Relaxed structures: K2NaSbO4

Films of K2NaSbO4 with (100) faces were cut to different thicknesses. Each has the bulk's composition, and bare surfaces. The in-plane lattice was held at the bulk's, and all atoms relaxed.

The (100) surface of K2NaSbO4 (I-4), 6.1 Å film, relaxed in PBEsol:
16
Lattice="6.1053 0 0 0 7.8554 0 0 0 18.5497" pbc="T T F"
O 0.773 0.546 6.913
O 5.751 3.582 7.093
K 5.985 6.056 7.428
Sb 6.072 1.92 7.901
K 3.166 3.729 7.908
Na 2.554 0.284 8.355
O 4.467 1.352 8.751
O 1.837 6.097 9.207
O 1.215 2.17 9.343
O 4.691 5.28 9.799
Na 0.499 4.212 10.195
Sb 3.086 5.848 10.648
K 5.991 7.657 10.641
K 3.172 2.128 11.122
O 3.407 7.509 11.457
O 2.279 4.473 11.637

The (100) surface of K2NaSbO4 (I-4), 9.2 Å film, relaxed in PBEsol:
24
Lattice="6.1053 0 0 0 7.8554 0 0 0 21.601" pbc="T T F"
O 5.575 3.573 6.835
O 0.621 0.497 6.93
K 3.014 3.653 7.586
Sb 5.937 1.985 7.773
K 5.934 5.963 7.865
Na 2.493 0.359 8.146
O 4.364 1.37 8.647
O 1.077 2.43 9.161
O 4.198 4.69 9.71
O 1.897 6.712 9.657
K 0 0.364 10.8
K 3.053 2.256 10.8
Na 0 3.806 10.8
Sb 3.053 5.737 10.8
O 1.907 4.69 11.891
O 4.208 6.712 11.944
O 5.028 2.43 12.44
O 1.741 1.37 12.954
Na 3.612 0.359 13.455
K 0.172 5.963 13.736
Sb 0.168 1.985 13.828
K 3.091 3.653 14.015
O 5.484 0.497 14.671
O 0.531 3.573 14.766

The (100) surface of K2NaSbO4 (I-4), 12.2 Å film, relaxed in PBEsol:
32
Lattice="6.1053 0 0 0 7.8554 0 0 0 24.6522" pbc="T T F"
O 5.594 3.561 6.938
O 0.594 0.495 7
K 6.049 5.948 7.681
Sb 5.975 1.988 7.88
K 3.113 3.793 7.933
Na 2.538 0.421 8.195
O 4.403 1.467 8.83
O 1.193 2.333 9.233
O 1.96 6.466 9.414
O 4.595 5.076 9.835
K 6.051 0.004 10.557
Na 0.198 3.837 10.74
Sb 3.132 5.835 10.769
K 3.087 1.995 11.145
O 2.124 4.593 11.784
O 3.841 7.176 11.905
O 5.317 3.248 12.747
O 0.928 0.665 12.868
K 6.071 5.923 13.507
Sb 6.026 1.907 13.883
Na 2.855 7.765 13.912
K 3.106 3.932 14.095
O 4.562 1.148 14.817
O 1.092 2.539 15.238
O 1.86 6.261 15.42
O 4.755 5.395 15.823
Na 0.515 4.349 16.457
K 6.045 7.72 16.719
Sb 3.183 5.916 16.773
K 3.108 2.02 16.971
O 2.459 4.422 17.652
O 3.564 7.489 17.714

The (100) surface of K2NaSbO4 (I-4), 15.3 Å film, relaxed in PBEsol:
40
Lattice="6.1053 0 0 0 7.8554 0 0 0 27.7035" pbc="T T F"
O 0.566 0.538 6.926
O 5.551 3.605 6.919
Sb 5.923 2.007 7.829
K 3.009 3.741 7.766
K 5.916 6.009 7.766
Na 2.48 0.419 8.114
O 4.353 1.414 8.734
O 1.109 2.378 9.203
O 1.866 6.621 9.468
O 4.293 4.845 9.782
K 6.051 0.182 10.683
Na 0.042 3.862 10.732
Sb 3.005 5.83 10.762
K 3.049 2.036 10.99
O 1.859 4.756 11.827
O 3.953 7.016 11.899
O 5.145 2.942 12.59
O 1.234 0.841 12.882
Sb 0 1.902 13.852
K 3.053 3.807 13.852
K 0 5.912 13.852
Na 3.053 7.768 13.852
O 4.871 0.841 14.821
O 0.961 2.942 15.113
O 2.153 7.016 15.805
O 4.246 4.756 15.876
K 3.056 2.036 16.713
Sb 3.1 5.83 16.942
K 0.054 0.182 17.021
Na 6.063 3.862 16.971
O 1.812 4.845 17.921
O 4.239 6.621 18.235
O 4.997 2.378 18.501
O 1.752 1.414 18.969
Na 3.625 0.419 19.59
Sb 0.183 2.007 19.874
K 3.096 3.741 19.937
K 0.189 6.009 19.938
O 5.539 0.538 20.777
O 0.555 3.605 20.785
